Relaxed structures: CrIr3

In CrIr3, one Cr atom in 8 was replaced by Ti or V. All runs used one cell of 32 atoms, in which the atoms and the lattice relaxed.

Ti substituting for Cr in CrIr3 (Pm-3m), 1 in 8, spin-polarized, relaxed in PBEsol:
{"group": "Pm-3m", "cell": {"a": 7.568}, "sites": [["Cr", "1b", 0.5, 0.5, 0.5], ["Cr", "3c", 0, 0.5, 0.5], ["Cr", "3d", 0, 0, 0.5], ["Ir", "12i", 0, 0.2523, 0.2523], ["Ir", "12j", 0.2503, 0.2503, 0.5], ["Ti", "1a", 0, 0, 0]]}

Ti substituting for Cr in CrIr3 (Pm-3m), 1 in 8, spin-polarized, relaxed in r2SCAN:
{"group": "Pm-3m", "cell": {"a": 7.624}, "sites": [["Cr", "1b", 0.5, 0.5, 0.5], ["Cr", "3c", 0, 0.5, 0.5], ["Cr", "3d", 0, 0, 0.5], ["Ir", "12i", 0, 0.2518, 0.2518], ["Ir", "12j", 0.2502, 0.2502, 0.5], ["Ti", "1a", 0, 0, 0]]}

V substituting for Cr in CrIr3 (Pm-3m), 1 in 8, spin-polarized, relaxed in PBEsol:
{"group": "Pm-3m", "cell": {"a": 7.559}, "sites": [["Cr", "1b", 0.5, 0.5, 0.5], ["Cr", "3c", 0, 0.5, 0.5], ["Cr", "3d", 0, 0, 0.5], ["Ir", "12i", 0, 0.2503, 0.2503], ["Ir", "12j", 0.2501, 0.2501, 0.5], ["V", "1a", 0, 0, 0]]}

V substituting for Cr in CrIr3 (Pm-3m), 1 in 8, spin-polarized, relaxed in r2SCAN:
{"group": "Pm-3m", "cell": {"a": 7.613}, "sites": [["Cr", "1b", 0.5, 0.5, 0.5], ["Cr", "3c", 0, 0.5, 0.5], ["Cr", "3d", 0, 0, 0.5], ["Ir", "12i", 0, 0.2497, 0.2497], ["Ir", "12j", 0.2499, 0.2499, 0.5], ["V", "1a", 0, 0, 0]]}
